Crystal record: CoPtAl2 (Pmc21)

CoPtAl2 was built from CoNiAl2 (Pmc21; itself made from NiGe by substitution) by replacing Ni by Pt.

Method
VASP relaxed the cell in PBEsol, with PBE PAW potentials (Al, Co, Pt), a 500 eV cutoff, Gaussian smearing of 0.1 eV. A copy was also relaxed with the machine-learned potential PET-OMat-S.

Computing times, on virtual CPUs of a shared server
Method | k-points | One run
PBEsol (VASP) | 9×7×7 | 95 s on 1 CPU
r2SCAN (VASP) | 9×7×7 | 4.4 min on 2 CPUs
PET-OMat-S | n/a | under 1 s on 1 CPU
One run is the wall time to compute the 8-atom cell from scratch, at fixed geometry with those k-points, plus any analysis of its bands, orbitals and charges, which differs between methods.

The density of states is a broadened average over interpolated bands, and can be 20% or more from the value at the Fermi level itself. The properties listed below are for a state with no moment on Co.

Properties
Property | Method and value
Formation energy (eV/atom) | PBEsol gives −0.628, PET-OMat-S gives −0.614
Volume per atom (Å³) | PBEsol gives 13.47, PET-OMat-S gives 13.98
Bulk modulus (GPa) | PET-OMat-S gives 148
Density of states at E_F (states/eV per atom) | PBEsol gives 0.58

It has no band gap in PBEsol, and the states at the Fermi level are mainly Co d. The force field EAM has no result, as it relaxes the crystal to another structure.

Stability
At 0 K, PET-OMat-S finds no imaginary vibration in a supercell of 64 atoms.

Structure
The crystal is orthorhombic, Pmc21 (No. 26), with a = 4.034 Å, b = 5.154 Å, c = 5.184 Å. Its sites are Al 2b (1/2, 0.084, 0.843), 2a (0, 0.340, 0.139); Co 2a (0, 0.112, 0.569); Pt 2b (1/2, 0.420, 0.449).